Relaxed structures: HfZr2NbN4

In HfZr2NbN4, every Zr atom was replaced by Ti or V. Each began in the structure of HfZr2NbN4, and the atoms and the lattice relaxed within its symmetry.

HfZr2NbN4 (P-6m2), relaxed in vdW-DF-cx (VASP):
{"group": "P-6m2", "cell": {"a": 3.101, "c": 10.945}, "sites": [["Hf", "1b", 0, 0, 0.5], ["N", "2i", "2/3", "1/3", 0.1197], ["N", "2i", "2/3", "1/3", 0.3773], ["Nb", "1a", 0, 0, 0], ["Zr", "2h", "1/3", "2/3", 0.2512]]}

HfZr2NbN4 (P-6m2), relaxed in PBE (CP2K):
{"group": "P-6m2", "cell": {"a": 3.13, "c": 11.031}, "sites": [["Hf", "1b", 0, 0, 0.5], ["N", "2i", "2/3", "1/3", 0.1201], ["N", "2i", "2/3", "1/3", 0.3784], ["Nb", "1a", 0, 0, 0], ["Zr", "2h", "1/3", "2/3", 0.2517]]}

HfTi2NbN4 (P-6m2), relaxed in vdW-DF-cx (VASP):
{"group": "P-6m2", "cell": {"a": 2.99, "c": 10.55}, "sites": [["Hf", "1b", 0, 0, 0.5], ["N", "2i", "2/3", "1/3", 0.1265], ["N", "2i", "2/3", "1/3", 0.3696], ["Nb", "1a", 0, 0, 0], ["Ti", "2h", "1/3", "2/3", 0.2514]]}

HfTi2NbN4 (P-6m2), relaxed in r2SCAN (our DFT code):
{"group": "P-6m2", "cell": {"a": 3.002, "c": 10.602}, "sites": [["Hf", "1b", 0, 0, 0.5], ["N", "2i", "2/3", "1/3", 0.1268], ["N", "2i", "2/3", "1/3", 0.3699], ["Nb", "1a", 0, 0, 0], ["Ti", "2h", "1/3", "2/3", 0.2518]]}

HfV2NbN4 (P-6m2), relaxed in vdW-DF-cx (VASP):
{"group": "P-6m2", "cell": {"a": 2.903, "c": 10.646}, "sites": [["Hf", "1b", 0, 0, 0.5], ["N", "2i", "2/3", "1/3", 0.1314], ["N", "2i", "2/3", "1/3", 0.3648], ["Nb", "1a", 0, 0, 0], ["V", "2h", "1/3", "2/3", 0.2503]]}

HfV2NbN4 (P-6m2), relaxed in r2SCAN (our DFT code):
{"group": "P-6m2", "cell": {"a": 2.913, "c": 10.705}, "sites": [["Hf", "1b", 0, 0, 0.5], ["N", "2i", "2/3", "1/3", 0.1316], ["N", "2i", "2/3", "1/3", 0.365], ["Nb", "1a", 0, 0, 0], ["V", "2h", "1/3", "2/3", 0.2505]]}

HfV2NbN4 (P-6m2), relaxed in PBE (CP2K):
{"group": "P-6m2", "cell": {"a": 2.935, "c": 10.693}, "sites": [["Hf", "1b", 0, 0, 0.5], ["N", "2i", "2/3", "1/3", 0.1315], ["N", "2i", "2/3", "1/3", 0.3667], ["Nb", "1a", 0, 0, 0], ["V", "2h", "1/3", "2/3", 0.2511]]}

HfTi2NbN4 (P-6m2), held on the lattice of HfZr2NbN4, relaxed in PBEsol (our DFT code):
{"group": "P-6m2", "cell": {"a": 3.097, "c": 10.904}, "sites": [["Hf", "1b", 0, 0, 0.5], ["N", "2i", "2/3", "1/3", 0.1247], ["N", "2i", "2/3", "1/3", 0.3704], ["Nb", "1a", 0, 0, 0], ["Ti", "2h", "1/3", "2/3", 0.2519]]}

HfTi2NbN4 (P-6m2), held on the lattice of HfZr2NbN4, relaxed in vdW-DF-cx (VASP):
{"group": "P-6m2", "cell": {"a": 3.101, "c": 10.946}, "sites": [["Hf", "1b", 0, 0, 0.5], ["N", "2i", "2/3", "1/3", 0.125], ["N", "2i", "2/3", "1/3", 0.3712], ["Nb", "1a", 0, 0, 0], ["Ti", "2h", "1/3", "2/3", 0.252]]}

HfTi2NbN4 (P-6m2), held on the lattice of HfZr2NbN4, relaxed in r2SCAN (our DFT code):
{"group": "P-6m2", "cell": {"a": 3.116, "c": 11.002}, "sites": [["Hf", "1b", 0, 0, 0.5], ["N", "2i", "2/3", "1/3", 0.1254], ["N", "2i", "2/3", "1/3", 0.3715], ["Nb", "1a", 0, 0, 0], ["Ti", "2h", "1/3", "2/3", 0.2524]]}
